Relaxed structures: Hf2TaC2N

One point defect at a time was put into Hf2TaC2N: N-on-C antisite (next to 3 Hf and 3 Ta); Hf vacancy (next to 3 C and 3 N). The perfect cell has 54 atoms. Its lattice was held, and the atoms relaxed.

Hf2TaC2N (P3m1), relaxed in r2SCAN:
{"group": "P3m1", "cell": {"a": 3.222, "c": 7.863}, "sites": [["C", "1b", "1/3", "2/3", 0.8219], ["C", "1c", "2/3", "1/3", 0.1732], ["Hf", "1a", 0, 0, 0.9943], ["Hf", "1b", "1/3", "2/3", 0.3311], ["N", "1a", 0, 0, 0.5053], ["Ta", "1c", "2/3", "1/3", 0.6742]]}

A neutral N-on-C antisite (next to 3 Hf and 3 Ta) in Hf2TaC2N (P3m1), 54-atom cell, relaxed in r2SCAN:
{"group": "R3m", "cell": {"a": 9.665, "c": 23.59}, "sites": [["C", "3a", 0, 0, 0.0506], ["C", "3a", 0, 0, 0.7173], ["C", "9b", 0.1103, 0.5552, 0.8351], ["C", "9b", 0.1106, 0.2212, 0.5018], ["C", "9b", 0.1109, 0.5554, 0.5022], ["C", "18c", 0.001, 0.3339, 0.0526], ["Hf", "3a", 0, 0, 0.2223], ["Hf", "3a", 0, 0, 0.5565], ["Hf", "3a", 0, 0, 0.889], ["Hf", "9b", 0.2213, 0.4427, 0.1097], ["Hf", "9b", 0.2216, 0.4431, 0.7757], ["Hf", "9b", 0.2218, 0.4436, 0.4427], ["Hf", "18c", 0.0002, 0.3327, 0.8879], ["N", "3a", 0, 0, 0.3832], ["N", "9b", 0.2202, 0.4405, 0.28], ["N", "9b", 0.2212, 0.4423, 0.6128], ["N", "9b", 0.2221, 0.4441, 0.9465], ["Ta", "9b", 0.1003, 0.5502, 0.0017], ["Ta", "9b", 0.1062, 0.5531, 0.6689], ["Ta", "9b", 0.1064, 0.5532, 0.3358]]}

A neutral N-on-C antisite (next to 3 Hf and 3 Ta) in Hf2TaC2N (P3m1), 54-atom cell, relaxed in PBEsol:
{"group": "R3m", "cell": {"a": 9.606, "c": 23.444}, "sites": [["C", "3a", 0, 0, 0.3845], ["C", "3a", 0, 0, 0.7178], ["C", "9b", 0.1103, 0.5552, 0.5014], ["C", "9b", 0.1106, 0.2213, 0.1681], ["C", "9b", 0.1109, 0.5554, 0.1684], ["C", "18c", 0.0009, 0.3338, 0.7191], ["Hf", "3a", 0, 0, 0.2233], ["Hf", "3a", 0, 0, 0.5559], ["Hf", "3a", 0, 0, 0.889], ["Hf", "9b", 0.2217, 0.4434, 0.7765], ["Hf", "9b", 0.2218, 0.4436, 0.4427], ["Hf", "9b", 0.222, 0.4441, 0.1096], ["Hf", "18c", 0.0002, 0.3329, 0.5551], ["N", "3a", 0, 0, 0.0503], ["N", "9b", 0.2209, 0.4418, 0.9467], ["N", "9b", 0.2216, 0.4432, 0.2797], ["N", "9b", 0.2217, 0.1109, 0.9467], ["Ta", "9b", 0.103, 0.5515, 0.6679], ["Ta", "9b", 0.1081, 0.554, 0.3349], ["Ta", "9b", 0.1084, 0.5542, 0.0018]]}

A neutral Hf vacancy (next to 3 C and 3 N) in Hf2TaC2N (P3m1), 54-atom cell, relaxed in r2SCAN:
{"group": "R3m", "cell": {"a": 9.665, "c": 23.59}, "sites": [["C", "3a", 0, 0, 0.0549], ["C", "3a", 0, 0, 0.3853], ["C", "3a", 0, 0, 0.7177], ["C", "9b", 0.1032, 0.5516, 0.8334], ["C", "9b", 0.1102, 0.5551, 0.1685], ["C", "9b", 0.1109, 0.2217, 0.8354], ["C", "18c", 0.0005, 0.3324, 0.718], ["Hf", "3a", 0, 0, 0.5531], ["Hf", "3a", 0, 0, 0.8886], ["Hf", "9b", 0.2171, 0.1085, 0.1127], ["Hf", "9b", 0.2206, 0.1103, 0.4415], ["Hf", "9b", 0.2215, 0.443, 0.4431], ["Hf", "18c", 0.0019, 0.327, 0.2212], ["N", "9b", 0.2174, 0.4348, 0.949], ["N", "9b", 0.2205, 0.1102, 0.6128], ["N", "9b", 0.221, 0.1105, 0.9473], ["Ta", "9b", 0.1055, 0.211, 0.3313], ["Ta", "9b", 0.1073, 0.5536, 0.3355], ["Ta", "9b", 0.1086, 0.2172, 0.0039]]}

A neutral Hf vacancy (next to 3 C and 3 N) in Hf2TaC2N (P3m1), 54-atom cell, relaxed in PBEsol:
{"group": "R3m", "cell": {"a": 9.606, "c": 23.444}, "sites": [["C", "3a", 0, 0, 0.052], ["C", "3a", 0, 0, 0.3846], ["C", "3a", 0, 0, 0.7214], ["C", "9b", 0.1045, 0.5522, 0.5001], ["C", "9b", 0.1103, 0.5552, 0.835], ["C", "9b", 0.1109, 0.2217, 0.5017], ["C", "18c", 0.0001, 0.3325, 0.3849], ["Hf", "3a", 0, 0, 0.2203], ["Hf", "3a", 0, 0, 0.5555], ["Hf", "9b", 0.218, 0.109, 0.7791], ["Hf", "9b", 0.2208, 0.1104, 0.1085], ["Hf", "9b", 0.2216, 0.4433, 0.1098], ["Hf", "18c", 0.0015, 0.3274, 0.8882], ["N", "9b", 0.2182, 0.4364, 0.6155], ["N", "9b", 0.2208, 0.1104, 0.2796], ["N", "9b", 0.2213, 0.1107, 0.6138], ["Ta", "9b", 0.1067, 0.2133, 0.998], ["Ta", "9b", 0.1079, 0.5539, 0.0017], ["Ta", "9b", 0.1089, 0.2178, 0.67]]}
